Crystal record: Pb2MgCrO6 (I4/m)

Pb2MgCrO6 was built from Sr2MgMoO6 (P-1) by replacing Mo by Cr, then replacing Sr by Pb.

How was it computed?
Structure relaxed by PBEsol in our DFT code. Relaxed separately: the machine-learned potential PET-MAD-S 1.6 and the hybrid HSE06 (our DFT code).

Computing times, on virtual CPUs of a shared AMD EPYC server
Method | k-points | One run
PBEsol (our DFT code) | 8×8×8 | 49 s on 1 CPU
r2SCAN (our DFT code) | 8×8×8 | 45 s on 1 CPU
OFR2 (VASP) | 8×8×8 | not given
HSE06 (our DFT code) | 8×8×8 | 52 s on 8 CPUs
PET-MAD-S 1.6 | n/a | under 1 s on 1 CPU
PBEsol+DMFT (w2dynamics) | 8×8×8 | not given
One run is the wall time to compute the 10-atom cell from scratch, at fixed geometry with those k-points, plus any analysis of its bands, orbitals and charges, which differs between methods. DMFT's k-points and times are for primitive cells, which can have fewer atoms, and one run covers its bands and all the iterations of its loop.

A machine-learned potential finds that this structure, once disturbed, distorts and gains at least 105 meV per atom. The properties listed below are for a state with no moment on Cr. The density of states is a broadened average over interpolated bands, and can be 20% or more from the value at the Fermi level itself.

What does the calculation predict?
Formation energy (eV/atom): PBEsol gives −1.658, HSE06 gives −1.367
Volume per atom (Å³): PBEsol gives 11.55, PET-MAD-S 1.6 gives 11.66, HSE06 gives 11.60
Density of states at E_F (states/eV per atom): PBEsol gives 0.13
Highest phonon at Γ (cm⁻¹): PBEsol gives 723, PET-MAD-S 1.6 gives 727, HSE06 gives 767

It has no band gap in PBEsol, and the states at the Fermi level are mainly Cr d and O p. Dynamical mean-field theory (PBEsol+DMFT in w2dynamics; U = 5.7 eV and J = 0.7 eV on Cr d; a static U of 8 eV on O p) describes the paramagnet at 600 K. Such results depend on U and J, and some true Mott insulators stay metals. The paramagnet is a Fermi liquid. It has a mass enhancement of 1.3 and no large unscreened d moment.

What is known of its stability?
At 0 K, PBEsol finds it unstable, with imaginary vibration at the zone centre (down to 79i cm⁻¹).

Where are the atoms?
The crystal is tetragonal (I4/m). Its primitive cell in extended XYZ format, in Å:
10
Lattice="5.4085 0 -0.0003 0 5.4085 -0.0012 -2.704 -2.7034 3.9491" pbc="T T T"
O 4.225 1.692 -0.001
O 1.184 3.716 -0.001
O 2.704 2.705 1.859
O 0 0 2.089
O 3.716 4.225 -0.001
O 1.692 1.184 0
Mg 0 0 0
Pb 2.704 0 1.974
Pb 0 2.705 1.974
Cr 2.704 2.704 -0.001